Relaxed structures: InCu3O2

Films of InCu3O2 with (0001) faces were cut to different thicknesses. Each has the bulk's composition, and bare surfaces. Indices refer to the conventional cell of the ordered crystal (R-3m). The in-plane lattice was held at the bulk's, and all atoms relaxed.

InCu3O2 (R-3m), relaxed in PBEsol (Quantum ESPRESSO):
{"group": "R-3m", "cell": {"a": 5.697, "c": 9.752}, "sites": [["Cu", "9e", 0, 0.5, 0], ["In", "3a", 0, 0, 0], ["O", "6c", 0, 0, 0.2496]]}

The (0001) surface of InCu3O2 (R-3m), 6.5 Å film, relaxed in PBEsol (Quantum ESPRESSO):
12
Lattice="5.6911 0 0 -2.8456 4.9287 0 0 0 17.8195" pbc="T T F"
O 0 0 6.854
In 2.846 1.643 6.992
Cu 0 1.604 7.72
Cu -1.456 4.127 7.72
Cu 1.456 4.127 7.72
O 0 3.286 8.466
O 2.846 1.643 9.354
Cu 1.389 0.802 10.099
Cu 4.302 0.802 10.099
Cu 2.846 3.324 10.099
In 0 3.286 10.827
O 0 0 10.966

The (0001) surface of InCu3O2 (R-3m), 9.7 Å film, relaxed in PBEsol (Quantum ESPRESSO):
18
Lattice="5.6911 0 0 -2.8456 4.9287 0 0 0 21.0609" pbc="T T F"
O 0 0 6.532
Cu 0 1.612 7.369
In 2.846 1.643 7.351
Cu -1.45 4.123 7.369
Cu 1.45 4.123 7.369
O 0 3.286 8.126
O 2.846 1.643 9.683
Cu 1.423 0.821 10.53
Cu 4.268 0.821 10.53
In 0 3.286 10.53
Cu 2.846 3.286 10.53
O 0 0 11.378
O 0 3.286 12.935
In 0 0 13.71
Cu 2.846 0.031 13.692
Cu 1.45 2.449 13.692
Cu 4.241 2.449 13.692
O 2.846 1.643 14.529

The (0001) surface of InCu3O2 (R-3m), 13.0 Å film, relaxed in PBEsol (Quantum ESPRESSO):
24
Lattice="5.6911 0 0 -2.8456 4.9287 0 0 0 24.3024" pbc="T T F"
O 0 0 6.788
In 2.846 1.643 6.899
Cu 0 1.607 7.643
Cu -1.454 4.125 7.643
Cu 1.454 4.125 7.643
O 0 3.286 8.37
O 2.846 1.643 9.27
Cu 1.4 0.808 10.04
Cu 4.291 0.808 10.04
Cu 2.846 3.312 10.04
O 0 0 10.926
In 0 3.286 10.879
In 0 0 13.423
O 0 3.286 13.377
Cu -1.4 2.477 14.262
Cu 1.4 2.477 14.262
Cu 0 4.902 14.262
O 2.846 1.643 15.033
O 0 0 15.933
Cu 0 1.679 16.659
Cu -1.391 4.089 16.659
Cu 1.391 4.089 16.659
In 2.846 1.643 17.404
O 0 3.286 17.515
